LiInSeTe (R3m)

The starting structure is a calculated one from the Alexandria database (agm005208875).

Method
The geometry is from r2SCAN (VASP, 520 eV cutoff) under symmetry constraints. Single-point runs followed with the hybrid HSE06 (VASP). Values from PBEsol (Quantum ESPRESSO) and the machine-learned potential PET-OMat-S follow a separate relaxation.

Computing times, on virtual CPUs of a shared Intel Xeon server
Method | k-points | One run
r2SCAN (VASP) | 10×10×10 | not given
r2SCAN (GPAW) | 10×10×10 | 5.7 min on 8 CPUs
PBEsol (Quantum ESPRESSO) | 10×10×10 | not given
r2SCAN+D3(BJ) (VASP) | 10×10×10 | not given
HSE06 (VASP) | 10×10×10 | not given
SCAN0 (VASP) | 4×4×4 | not given
PET-OMat-S | n/a | under 1 s on 1 CPU
One run is the wall time to compute the 4-atom cell from scratch, at fixed geometry with those k-points, plus any analysis of its bands, orbitals and charges, which differs between methods. HSE06 (VASP) takes its exact exchange from every second k-point along each axis. Semilocal runs correct the energies, forces and stresses of SCAN0 (VASP) for a coarse k-mesh, and a single run's time leaves them out.

Spin-orbit coupling is left out of the properties listed below, though the crystal holds Te.

Structure
data_LiInSeTe
_symmetry_space_group_name_H-M 'R3m'
_symmetry_Int_Tables_number 160
_cell_length_a 4.365
_cell_length_b 4.365
_cell_length_c 21.727
_cell_angle_alpha 90
_cell_angle_beta 90
_cell_angle_gamma 120
loop_
_atom_site_label
_atom_site_fract_x
_atom_site_fract_y
_atom_site_fract_z
Li1 0 0 0.0011
Se1 0 0 0.6492
In1 0 0 0.5347
Te1 0 0 0.1393

Li has 3 Se at 2.55 and 1 Te at 3.00 Å; In has 1 Se at 2.49 and 3 Te at 2.86 Å.

Properties
Property | r2SCAN | HSE06 | PBEsol | PET-OMat-S
Band gap (eV) | 1.42 | 1.83 | 0.97 | n/a
Formation energy (eV/atom) | −0.879 | n/a | −0.670 | −0.728
Volume per atom (Å³) | 29.88 | n/a | 28.83 | 30.87
Bulk modulus (GPa) | n/a | n/a | n/a | 20
Harmonic-mean electron mass (m_e) | 0.150 | n/a | 0.117 | n/a
Harmonic-mean hole mass (m_e) | 0.49 | n/a | 0.35 | n/a

In r2SCAN the gap is direct; the valence edge is mainly Se p and Te p; the conduction edge is mainly In s and Te s. SCAN0 typically makes a semiconductor's gap 0.7 eV too wide. The hybrid SCAN0 in the program VASP disagrees on the band gap, giving 2.81 eV.

Stability
At 0 K, r2SCAN finds no imaginary vibration at the zone centre.